Relaxed structures: In8Al15GeP24

A second Ge atom was put on Al sites at different distances from the first, in Ge-doped InAl2P3. All runs used one cell of 48 atoms, in which the atoms and the lattice relaxed.

In8Al15GeP24 (R3), spin-polarized, relaxed in HSE06:
{"group": "R3", "cell": {"a": 13.703, "c": 19.641}, "sites": [["Al", "9b", 0, 0.8311, 0.1669], ["Al", "9b", 0.0004, 0.332, 0.1668], ["Al", "9b", 0.0005, 0.5004, 0.6662], ["Al", "9b", 0.0016, 0.8348, 0.8358], ["Al", "9b", 0.1667, 0.165, 0.4975], ["Ge", "3a", 0, 0, 0.6671], ["In", "3a", 0, 0, 0.0028], ["In", "3a", 0, 0, 0.3306], ["In", "9b", 0.0011, 0.4999, 0.3309], ["In", "9b", 0.1668, 0.3349, 0.3337], ["P", "3a", 0, 0, 0.2005], ["P", "3a", 0, 0, 0.5349], ["P", "3a", 0, 0, 0.8733], ["P", "9b", 0.0011, 0.5006, 0.2013], ["P", "9b", 0.0013, 0.3429, 0.7125], ["P", "9b", 0.0015, 0.842, 0.7151], ["P", "9b", 0.007, 0.8305, 0.0458], ["P", "9b", 0.166, 0.3335, 0.8763], ["P", "9b", 0.1665, 0.6752, 0.0437], ["P", "9b", 0.1669, 0.8325, 0.2045]]}

In8Al15GeP24 (R3), spin-polarized, relaxed in PBEsol (doubtful):
{"group": "R3", "cell": {"a": 13.68, "c": 19.55}, "sites": [["Al", "9b", 0.0002, 0.3313, 0.1671], ["Al", "9b", 0.0004, 0.5008, 0.6662], ["Al", "9b", 0.0021, 0.8351, 0.8349], ["Al", "9b", 0.1645, 0.6672, 0.8334], ["Al", "9b", 0.1673, 0.1655, 0.4991], ["Ge", "3a", 0, 0, 0.6672], ["In", "3a", 0, 0, 0.0025], ["In", "3a", 0, 0, 0.33], ["In", "9b", 0, 0.499, 0.0009], ["In", "9b", 0.0003, 0.499, 0.3299], ["P", "3a", 0, 0, 0.1998], ["P", "3a", 0, 0, 0.5394], ["P", "3a", 0, 0, 0.8724], ["P", "9b", 0.0001, 0.4996, 0.5429], ["P", "9b", 0.0003, 0.4999, 0.2004], ["P", "9b", 0.0017, 0.8413, 0.7136], ["P", "9b", 0.0018, 0.3435, 0.7125], ["P", "9b", 0.0065, 0.83, 0.0456], ["P", "9b", 0.1665, 0.8328, 0.2049], ["P", "9b", 0.1676, 0.6755, 0.0448]]}

In8Al15GeP24 (R3), spin-polarized, relaxed in r2SCAN:
{"group": "R3", "cell": {"a": 13.708, "c": 19.669}, "sites": [["Al", "9b", 0.0004, 0.3319, 0.1668], ["Al", "9b", 0.0005, 0.5005, 0.6662], ["Al", "9b", 0.0017, 0.8349, 0.8357], ["Al", "9b", 0.1644, 0.6667, 0.8335], ["Al", "9b", 0.1668, 0.165, 0.4976], ["Ge", "3a", 0, 0, 0.6673], ["In", "3a", 0, 0, 0.0028], ["In", "3a", 0, 0, 0.3304], ["In", "9b", 0.0012, 0.4998, 0.3307], ["In", "9b", 0.1668, 0.3349, 0.3337], ["P", "3a", 0, 0, 0.2003], ["P", "3a", 0, 0, 0.5349], ["P", "3a", 0, 0, 0.8733], ["P", "9b", 0.001, 0.5005, 0.2011], ["P", "9b", 0.0014, 0.3431, 0.7126], ["P", "9b", 0.0015, 0.8421, 0.7152], ["P", "9b", 0.007, 0.8304, 0.0459], ["P", "9b", 0.166, 0.3335, 0.8764], ["P", "9b", 0.1666, 0.6753, 0.0438], ["P", "9b", 0.1669, 0.8325, 0.2045]]}

In8Al15GeP24 (R3), spin-polarized, relaxed in r2SCAN+D3(BJ)-ATM:
{"group": "R3", "cell": {"a": 13.658, "c": 19.6}, "sites": [["Al", "9b", 0.0003, 0.3319, 0.1668], ["Al", "9b", 0.0005, 0.5005, 0.6661], ["Al", "9b", 0.0018, 0.8349, 0.8357], ["Al", "9b", 0.1644, 0.6668, 0.8335], ["Al", "9b", 0.1667, 0.165, 0.4976], ["Ge", "3a", 0, 0, 0.6672], ["In", "3a", 0, 0, 0.0028], ["In", "3a", 0, 0, 0.3303], ["In", "9b", 0.0012, 0.4998, 0.3305], ["In", "9b", 0.1668, 0.335, 0.3337], ["P", "3a", 0, 0, 0.2002], ["P", "3a", 0, 0, 0.5352], ["P", "3a", 0, 0, 0.8733], ["P", "9b", 0.001, 0.5005, 0.201], ["P", "9b", 0.0014, 0.3432, 0.7126], ["P", "9b", 0.0016, 0.8422, 0.7152], ["P", "9b", 0.007, 0.8302, 0.046], ["P", "9b", 0.166, 0.3335, 0.8764], ["P", "9b", 0.1666, 0.6753, 0.0439], ["P", "9b", 0.1669, 0.8325, 0.2045]]}

In4Al7GeP12 (P1), close pair, relaxed in HSE06:
48
Lattice="-6.8691 -3.9106 6.469 0.004 -7.9498 -6.5427 6.9444 -3.9587 6.5189" pbc="T T T"
P 0.046 -7.928 -4.03
Al 2.286 -7.964 -3.289
Al -1.087 -5.988 -3.298
P -1.032 -9.732 -0.895
P 2.199 -7.944 -0.877
P -1.04 -6.06 -0.894
In -3.411 -9.867 -0.006
In 3.5 -9.938 0.044
Ge 0.039 -7.922 0.015
In 0.064 -3.978 0.05
P 0.059 -7.908 2.421
P -0.003 -11.837 2.456
P -3.42 -9.86 2.543
P 3.551 -5.973 2.506
P -3.399 -5.881 2.478
P 0.196 -4.081 2.546
P 3.515 -9.914 2.583
Al -1.104 -13.825 3.188
Al 2.257 -11.882 3.197
Al -1.121 -9.894 3.195
Al -4.561 -7.851 3.194
Al 2.368 -7.903 3.22
Al -1.101 -5.927 3.222
Al 2.434 -3.992 3.215
Ge -1.218 -2.02 3.174
Al 5.789 -6.012 3.292
P -1.041 -13.724 5.569
P 2.229 -11.884 5.581
P -1.025 -9.965 5.573
P -4.487 -7.75 5.563
P 2.383 -7.82 5.58
P -1.212 -5.911 5.597
P -4.482 -3.992 5.576
P 2.424 -4.019 5.578
P 5.66 -5.995 5.674
In -3.383 -9.831 6.448
Al 0.059 -11.853 6.477
In 3.498 -9.9 6.465
In 0.05 -7.89 6.543
Al -3.395 -5.874 6.471
Al 3.427 -5.924 6.487
In 0.074 -3.917 6.465
P 3.189 -5.868 8.818
P 0.097 -11.852 8.905
P -3.385 -5.872 8.897
P 0.018 -7.913 9.087
Al 2.332 -7.869 9.711
In 0.081 -7.881 12.959

In4Al7GeP12 (P1), close pair, relaxed in PBEsol:
48
Lattice="-6.8239 -3.8709 6.4598 0.0016 -7.9305 -6.573 6.9159 -3.9258 6.5233" pbc="T T T"
P -0.011 -7.978 -4.064
Al 2.245 -7.958 -3.307
Al -1.094 -5.998 -3.319
P -1.025 -9.668 -0.976
P 2.187 -7.91 -0.905
P -1.03 -6.046 -0.925
In 0.068 -11.783 -0.111
In -3.41 -5.918 -0.066
In 3.485 -9.884 0.021
In -3.373 -9.821 -0.035
Ge 0.038 -7.898 0.039
In 0.063 -3.976 0.013
P 0.022 -11.766 2.42
P -3.403 -9.82 2.509
P 0.068 -7.838 2.475
P 3.528 -5.923 2.492
P -3.37 -5.844 2.462
P 0.172 -4.015 2.512
P 3.501 -9.844 2.558
Al -1.086 -13.747 3.149
Al 2.276 -11.807 3.173
Al -1.105 -9.831 3.192
Al -4.529 -7.811 3.166
Al 2.357 -7.846 3.232
Al -1.093 -5.878 3.234
Al 2.415 -3.946 3.21
Ge -1.241 -2.057 3.199
Al 5.771 -5.985 3.26
P -1.019 -13.648 5.53
P -4.448 -7.693 5.534
P 2.237 -11.814 5.554
P -1.012 -9.903 5.565
P 2.393 -7.769 5.587
P 5.647 -5.962 5.636
P -1.198 -5.85 5.603
P 2.412 -3.977 5.574
P -4.452 -3.946 5.562
In -3.367 -9.773 6.429
Al 0.076 -11.787 6.457
In 0.06 -7.831 6.526
Al 3.437 -5.873 6.469
Al -3.376 -5.821 6.468
P 3.273 -5.802 8.818
P 0.113 -11.796 8.875
P -3.356 -5.809 8.887
P 0.048 -7.839 9.066
Al 2.353 -7.805 9.702
In 0.088 -7.824 12.948

In4Al7GeP12 (P1), close pair, relaxed in r2SCAN:
48
Lattice="-6.8516 -3.8926 6.4809 -0.0007 -7.9537 -6.5841 6.9399 -3.9429 6.5435" pbc="T T T"
P 0.01 -7.972 -4.065
Al 2.263 -7.974 -3.311
Al -1.097 -6.006 -3.321
P -1.026 -9.702 -0.946
P 2.189 -7.936 -0.9
P -1.035 -6.066 -0.919
In 0.07 -11.836 -0.099
In -3.396 -9.855 -0.03
In 3.493 -9.923 0.027
Ge 0.037 -7.921 0.029
In 0.062 -3.983 0.024
P 0.011 -11.814 2.441
P -3.413 -9.852 2.526
P 0.066 -7.878 2.465
P 3.542 -5.952 2.508
P -3.387 -5.87 2.474
P 0.185 -4.056 2.526
P 3.51 -9.889 2.573
Al -1.097 -13.8 3.172
Al 2.274 -11.859 3.189
Al -1.111 -9.873 3.206
Al 2.366 -7.881 3.24
Al -4.548 -7.84 3.187
Al -1.098 -5.908 3.239
Al 2.422 -3.971 3.224
Ge -1.227 -2.044 3.211
Al 5.786 -6.001 3.283
P -1.029 -13.699 5.557
P 2.234 -11.86 5.575
P -1.019 -9.947 5.583
P 2.395 -7.798 5.599
P -4.468 -7.726 5.558
P -1.208 -5.88 5.613
P -4.468 -3.972 5.58
P 2.423 -4.002 5.59
P 5.658 -5.982 5.665
Al 0.07 -11.833 6.48
In 3.508 -9.881 6.481
In -3.38 -9.812 6.458
In 0.055 -7.866 6.55
Al -3.388 -5.851 6.485
Al 3.438 -5.901 6.497
P 3.246 -5.838 8.84
P 0.108 -11.835 8.91
P -3.372 -5.844 8.915
P 0.038 -7.878 9.101
Al 2.351 -7.841 9.735
In 0.087 -7.858 12.992

In4Al7GeP12 (P1), close pair, relaxed in r2SCAN+D3(BJ)-ATM:
48
Lattice="-6.8264 -3.8733 6.4557 0.0028 -7.922 -6.5596 6.9198 -3.9304 6.5194" pbc="T T T"
P 0.006 -7.954 -4.046
Al 2.255 -7.947 -3.298
Al -1.09 -5.987 -3.308
P -1.017 -9.665 -0.943
P 2.187 -7.907 -0.897
P -1.026 -6.041 -0.914
In 0.079 -11.789 -0.1
In 3.489 -9.884 0.03
In -3.379 -9.814 -0.03
Ge 0.043 -7.889 0.03
In 0.065 -3.965 0.029
P 0.016 -11.762 2.431
P -3.401 -9.811 2.517
P 0.069 -7.844 2.451
P 3.537 -5.93 2.496
P -3.371 -5.84 2.464
P 0.191 -4.03 2.523
P 3.506 -9.849 2.566
Al -1.084 -13.744 3.159
Al 2.269 -11.809 3.177
Al -1.106 -9.831 3.191
Al -4.529 -7.805 3.172
Al 2.362 -7.85 3.225
Al -1.089 -5.879 3.225
Al 2.425 -3.955 3.209
Ge -1.231 -2.046 3.201
Al 5.772 -5.985 3.271
P -1.017 -13.644 5.535
P -4.449 -7.691 5.535
P 2.234 -11.813 5.554
P -1.008 -9.906 5.559
P 2.39 -7.768 5.575
P 5.642 -5.965 5.644
P -1.2 -5.857 5.591
P -4.452 -3.953 5.558
P 2.421 -3.986 5.567
In -3.361 -9.77 6.43
Al 0.077 -11.785 6.457
In 3.503 -9.841 6.456
In 0.06 -7.834 6.528
Al 3.43 -5.878 6.472
Al -3.372 -5.824 6.461
P 3.229 -5.81 8.804
P 0.115 -11.791 8.877
P -3.354 -5.815 8.88
P 0.042 -7.848 9.069
Al 2.348 -7.808 9.698
In 0.092 -7.829 12.945

In4Al7GeP12 (P1), middle pair, relaxed in HSE06:
48
Lattice="-6.909 -4.0042 6.4724 -0.0141 -7.9601 -6.4579 6.9018 -3.9837 6.4773" pbc="T T T"
P -0.006 -7.988 -3.962
Al -1.12 -6.005 -3.254
Al -1.25 -9.921 -3.246
P -1.137 -9.84 -0.843
P 2.158 -7.985 -0.846
P -1.086 -6.085 -0.847
In 3.435 -10.013 0.034
Ge -0.016 -7.976 -0.003
In -3.5 -9.947 0.113
In -0.028 -3.972 0.13
P -0.011 -7.971 2.396
P 0.038 -11.927 2.476
P 3.544 -6.149 2.519
P -3.541 -6.009 2.525
P 3.465 -10.02 2.582
P -3.475 -9.91 2.645
P -0.229 -4.005 2.63
Ge 2.329 -3.975 3.04
Al -1.129 -13.864 3.238
Al 2.279 -11.982 3.23
Al -4.624 -11.933 3.229
Al -1.144 -9.999 3.22
Al 2.334 -8.014 3.222
Al -1.275 -6.001 3.222
Al 5.769 -6.038 3.249
Al -4.646 -7.946 3.33
P 2.391 -4.106 5.518
P -1.124 -13.824 5.615
P 2.157 -11.986 5.603
P -1.084 -10.071 5.595
P 2.34 -7.885 5.591
P -1.27 -6.018 5.583
P 5.636 -6.007 5.61
P -4.52 -4.062 5.59
P -4.572 -7.847 5.717
Al 3.439 -5.979 6.446
In 0.044 -4.021 6.394
Al -0.011 -11.962 6.511
In -3.444 -9.974 6.494
In 3.405 -9.992 6.477
In -0.007 -7.985 6.532
Al -3.423 -5.922 6.516
P 0.018 -12.005 8.932
P 3.404 -5.978 8.87
P -3.303 -5.741 8.867
P -0.022 -7.982 9.07
Al 2.303 -7.964 9.7
In -0.005 -7.983 12.899

In4Al7GeP12 (P1), middle pair, relaxed in PBEsol:
48
Lattice="-6.8864 -3.9863 6.4545 -0.0113 -7.9362 -6.4443 6.8861 -3.9731 6.4623" pbc="T T T"
P -0.003 -7.961 -3.957
Al -1.246 -9.885 -3.244
Al -1.116 -5.981 -3.25
P -1.139 -9.813 -0.85
P 2.164 -7.961 -0.845
P -1.082 -6.057 -0.848
In 3.43 -9.984 0.037
Ge -0.013 -7.952 -0.005
In -3.486 -9.909 0.116
In -0.028 -3.96 0.14
P -0.007 -7.942 2.395
P 0.037 -11.891 2.455
P 3.532 -6.109 2.517
P -3.521 -5.986 2.514
P 3.459 -9.985 2.575
P -3.459 -9.882 2.641
P -0.194 -3.984 2.642
Ge 2.326 -3.962 3.022
Al -1.121 -13.826 3.226
Al -4.608 -11.898 3.221
Al 2.276 -11.946 3.213
Al -1.133 -9.965 3.206
Al 2.325 -7.984 3.208
Al -1.259 -5.983 3.215
Al 5.761 -6.021 3.241
Al -4.628 -7.918 3.321
P 2.392 -4.087 5.482
P -1.114 -13.777 5.597
P 2.155 -11.949 5.582
P -1.074 -10.037 5.578
P 2.339 -7.86 5.573
P -1.262 -5.998 5.573
P 5.627 -5.992 5.598
P -4.5 -4.044 5.577
P -4.557 -7.819 5.703
Al 3.431 -5.956 6.426
In 0.052 -4.001 6.365
Al -0.004 -11.921 6.499
In 3.403 -9.962 6.457
In -3.427 -9.938 6.475
In 0.002 -7.959 6.521
Al -3.412 -5.905 6.505
P 3.398 -5.957 8.839
P 0.027 -11.962 8.909
P -3.313 -5.761 8.863
P -0.012 -7.956 9.053
Al 2.309 -7.936 9.672
In 0.003 -7.954 12.865

In4Al7GeP12 (P1), middle pair, relaxed in r2SCAN:
48
Lattice="-6.9084 -4.0051 6.4883 -0.0146 -7.9579 -6.4718 6.9001 -3.9835 6.4929" pbc="T T T"
P -0.006 -7.986 -3.972
Al -1.244 -9.92 -3.25
Al -1.12 -6.003 -3.26
P 2.157 -7.984 -0.852
P -1.084 -6.085 -0.853
P -1.137 -9.839 -0.848
In 3.434 -10.009 0.043
Ge -0.015 -7.976 -0.003
In -3.5 -9.944 0.115
In -0.025 -3.972 0.128
P -0.012 -7.971 2.403
P 0.033 -11.928 2.488
P 3.535 -6.137 2.522
P -3.536 -6.008 2.53
P 3.463 -10.015 2.594
P -0.217 -4.006 2.633
P -3.476 -9.913 2.652
Ge 2.328 -3.974 3.07
Al -1.135 -13.866 3.249
Al 2.278 -11.981 3.241
Al -4.625 -11.938 3.238
Al -1.146 -9.997 3.231
Al 2.331 -8.006 3.233
Al -1.268 -6.001 3.232
Al -4.647 -7.945 3.332
Al 5.763 -6.034 3.258
P 2.392 -4.109 5.543
P -1.126 -13.821 5.626
P 2.151 -11.984 5.615
P -1.085 -10.072 5.607
P 2.34 -7.881 5.603
P -1.272 -6.017 5.594
P 5.631 -6.008 5.62
P -4.517 -4.064 5.601
P -4.571 -7.842 5.719
In 0.041 -4.021 6.418
Al -0.014 -11.961 6.529
In -3.448 -9.969 6.508
In 3.405 -9.991 6.494
Al 3.439 -5.981 6.471
Al -3.423 -5.924 6.529
In -0.007 -7.985 6.551
P 3.407 -5.979 8.895
P -3.308 -5.753 8.883
P 0.013 -12.001 8.951
P -0.022 -7.983 9.093
Al 2.304 -7.965 9.725
In -0.006 -7.985 12.931

In4Al7GeP12 (P1), middle pair, relaxed in r2SCAN+D3(BJ)-ATM:
48
Lattice="-6.8837 -3.9905 6.4617 -0.0148 -7.9309 -6.4468 6.8766 -3.9693 6.4672" pbc="T T T"
P -0.006 -7.959 -3.956
Al -1.242 -9.885 -3.239
Al -1.117 -5.981 -3.249
P -1.136 -9.804 -0.846
P 2.15 -7.957 -0.847
P -1.08 -6.062 -0.85
In 3.422 -9.976 0.04
Ge -0.017 -7.948 -0.003
In -3.488 -9.909 0.117
In -0.026 -3.959 0.134
P -0.012 -7.943 2.394
P 0.035 -11.886 2.471
P 3.523 -6.116 2.515
P -3.524 -5.987 2.519
P 3.451 -9.981 2.582
P -3.464 -9.877 2.645
P -0.215 -3.992 2.631
Ge 2.322 -3.96 3.043
Al -1.128 -13.818 3.235
Al -4.609 -11.895 3.226
Al 2.27 -11.94 3.225
Al -1.14 -9.963 3.216
Al 2.32 -7.98 3.218
Al -1.264 -5.983 3.219
Al 5.745 -6.013 3.246
Al -4.631 -7.916 3.322
P 2.386 -4.093 5.504
P -1.12 -13.771 5.604
P 2.144 -11.943 5.59
P -1.079 -10.037 5.583
P 2.332 -7.854 5.579
P -1.268 -5.998 5.573
P 5.613 -5.988 5.599
P -4.499 -4.049 5.577
P -4.555 -7.814 5.701
Al 3.426 -5.958 6.44
In 0.044 -4.006 6.383
Al -0.012 -11.919 6.505
In 3.394 -9.957 6.466
In -3.434 -9.935 6.482
In -0.006 -7.958 6.527
Al -3.411 -5.903 6.507
P 0.014 -11.959 8.917
P 3.395 -5.957 8.855
P -3.297 -5.733 8.855
P -0.021 -7.955 9.06
Al 2.298 -7.935 9.684
In -0.004 -7.956 12.878

In4Al7GeP12 (P1), far pair, relaxed in HSE06:
48
Lattice="-6.9027 -3.962 6.4616 0.0078 -7.9608 -6.476 6.9287 -3.986 6.4745" pbc="T T T"
P -0.053 -7.93 -4.024
Al -1.15 -9.897 -3.271
Al 2.193 -7.975 -3.275
Al -1.117 -5.968 -3.279
P -1.086 -9.814 -0.861
P 2.17 -7.976 -0.866
P -1.061 -6.06 -0.868
In 0.057 -11.931 0.003
In 3.505 -9.97 0.018
Ge 0.008 -7.941 -0.003
In -3.461 -9.923 0.063
In 0.028 -3.966 0.098
P 0.032 -7.919 2.401
P 0.13 -11.791 2.504
P -3.395 -6.004 2.507
P 3.496 -5.942 2.505
P -3.443 -9.951 2.596
P 3.514 -9.919 2.566
P -0.039 -3.994 2.631
Al 2.358 -11.92 3.223
Al -1.102 -9.935 3.218
Al -4.613 -7.935 3.213
Al 2.359 -7.921 3.204
Al 5.809 -6.051 3.23
Al -4.508 -4.021 3.22
Al 2.284 -3.981 3.233
Al -1.168 -5.982 3.291
P -1.083 -13.785 5.516
P 2.213 -11.948 5.589
P -1.065 -10.031 5.58
P 2.376 -7.852 5.578
P -4.565 -7.833 5.578
P 5.667 -6.022 5.601
P 2.401 -4.085 5.595
P -4.501 -4.043 5.58
P -1.264 -5.991 5.682
Al 0.015 -11.943 6.439
In -3.434 -9.906 6.439
In 3.467 -9.954 6.457
Al 3.486 -5.977 6.476
Al -3.503 -5.95 6.501
In 0.047 -7.988 6.56
P -3.739 -5.936 8.85
P 0.044 -11.967 8.862
P 3.483 -5.966 8.893
P 0.173 -8.131 9.064
Ge -1.159 -5.956 9.511
In 0.023 -7.924 12.829

In4Al7GeP12 (P1), far pair, relaxed in PBEsol:
48
Lattice="-6.8808 -3.9509 6.4491 0.0099 -7.94 -6.462 6.9033 -3.9753 6.458" pbc="T T T"
P -0.044 -7.91 -4.025
Al -1.142 -9.87 -3.268
Al 2.198 -7.952 -3.269
Al -1.111 -5.951 -3.275
P -1.085 -9.792 -0.864
P 2.172 -7.961 -0.87
P -1.06 -6.037 -0.871
In 0.055 -11.897 -0.001
In 3.495 -9.944 0.023
Ge 0.01 -7.919 -0.004
In -3.447 -9.893 0.07
In 0.028 -3.959 0.104
P 0.03 -7.9 2.399
P 0.111 -11.781 2.5
P -3.389 -5.981 2.499
P 3.482 -5.928 2.496
P -3.431 -9.918 2.596
P 3.496 -9.897 2.562
P -0.033 -3.981 2.629
Al 2.345 -11.896 3.21
Al -1.099 -9.907 3.209
Al -4.6 -7.907 3.203
Al 2.342 -7.903 3.192
Al 5.784 -6.036 3.219
Al -4.497 -4.002 3.215
Al 2.284 -3.972 3.227
Al -1.162 -5.969 3.281
P -1.084 -13.747 5.491
P 2.202 -11.919 5.571
P -1.063 -10.003 5.569
P -4.551 -7.809 5.567
P 2.36 -7.832 5.564
P 5.648 -6.01 5.585
P 2.392 -4.073 5.585
P -4.486 -4.03 5.572
P -1.258 -5.977 5.667
Al 0.012 -11.912 6.426
In -3.427 -9.882 6.422
In 3.454 -9.928 6.437
Al 3.472 -5.964 6.465
Al -3.484 -5.934 6.49
In 0.043 -7.967 6.552
P 0.041 -11.931 8.838
P -3.685 -5.919 8.844
P 3.469 -5.951 8.873
P 0.148 -8.083 9.057
Ge -1.164 -5.941 9.492
In 0.017 -7.901 12.793

In4Al7GeP12 (P1), far pair, relaxed in r2SCAN:
48
Lattice="-6.9012 -3.9629 6.4751 0.0063 -7.9613 -6.4903 6.9265 -3.9847 6.4886" pbc="T T T"
P -0.049 -7.932 -4.029
Al -1.152 -9.897 -3.278
Al 2.201 -7.979 -3.281
Al -1.116 -5.968 -3.284
P -1.087 -9.814 -0.869
P 2.17 -7.979 -0.873
P -1.062 -6.061 -0.874
In 0.054 -11.933 -0.001
In 3.5 -9.971 0.025
Ge 0.008 -7.942 -0.005
In -3.461 -9.923 0.064
In 0.027 -3.968 0.099
P 0.029 -7.921 2.406
P 0.124 -11.796 2.504
P -3.4 -6 2.511
P 3.493 -5.944 2.509
P -3.443 -9.95 2.601
P 3.51 -9.921 2.576
P -0.036 -3.992 2.635
Al 2.352 -11.923 3.231
Al -1.104 -9.938 3.225
Al -4.612 -7.933 3.221
Al 2.355 -7.922 3.213
Al 5.803 -6.046 3.24
Al -4.514 -4.015 3.228
Al 2.288 -3.981 3.24
Al -1.169 -5.981 3.291
P -1.082 -13.783 5.538
P 2.207 -11.949 5.597
P -1.064 -10.034 5.589
P -4.563 -7.832 5.586
P 2.373 -7.849 5.587
P 5.663 -6.021 5.61
P 2.402 -4.086 5.603
P -4.499 -4.045 5.589
P -1.268 -5.991 5.682
Al 0.015 -11.941 6.46
In 3.464 -9.954 6.471
In -3.434 -9.908 6.452
Al -3.499 -5.951 6.512
Al 3.483 -5.977 6.491
In 0.042 -7.985 6.573
P 0.043 -11.963 8.883
P 3.481 -5.965 8.91
P -3.724 -5.939 8.864
P 0.162 -8.12 9.082
Ge -1.159 -5.952 9.553
In 0.023 -7.926 12.864

In4Al7GeP12 (P1), far pair, relaxed in r2SCAN+D3(BJ)-ATM:
48
Lattice="-6.8769 -3.9471 6.4508 0.0081 -7.9325 -6.4657 6.9031 -3.9716 6.4636" pbc="T T T"
P -0.048 -7.901 -4.018
Al -1.144 -9.861 -3.267
Al 2.193 -7.946 -3.269
Al -1.112 -5.945 -3.273
P -1.082 -9.778 -0.866
P 2.163 -7.951 -0.87
P -1.057 -6.038 -0.872
In 0.055 -11.889 -0.001
In 3.492 -9.934 0.023
Ge 0.009 -7.912 -0.003
In -3.446 -9.886 0.067
In 0.027 -3.954 0.102
P 0.031 -7.893 2.399
P 0.123 -11.757 2.497
P -3.385 -5.978 2.501
P 3.482 -5.922 2.499
P -3.429 -9.912 2.595
P 3.499 -9.886 2.565
P -0.035 -3.979 2.629
Al 2.346 -11.882 3.217
Al -1.098 -9.901 3.213
Al -4.596 -7.902 3.207
Al 2.347 -7.894 3.198
Al 5.784 -6.027 3.226
Al -4.493 -4 3.216
Al 2.281 -3.967 3.23
Al -1.162 -5.962 3.282
P -1.078 -13.732 5.503
P 2.202 -11.907 5.575
P -1.058 -9.996 5.569
P -4.548 -7.801 5.565
P 2.364 -7.821 5.564
P 5.644 -6.002 5.589
P 2.394 -4.072 5.584
P -4.481 -4.029 5.569
P -1.262 -5.971 5.664
Al 0.016 -11.899 6.432
In -3.422 -9.871 6.426
In 3.454 -9.917 6.445
Al 3.472 -5.956 6.468
Al -3.486 -5.929 6.491
In 0.044 -7.957 6.553
P 0.044 -11.92 8.846
P -3.708 -5.914 8.836
P 3.471 -5.944 8.877
P 0.165 -8.09 9.054
Ge -1.155 -5.933 9.505
In 0.023 -7.895 12.808
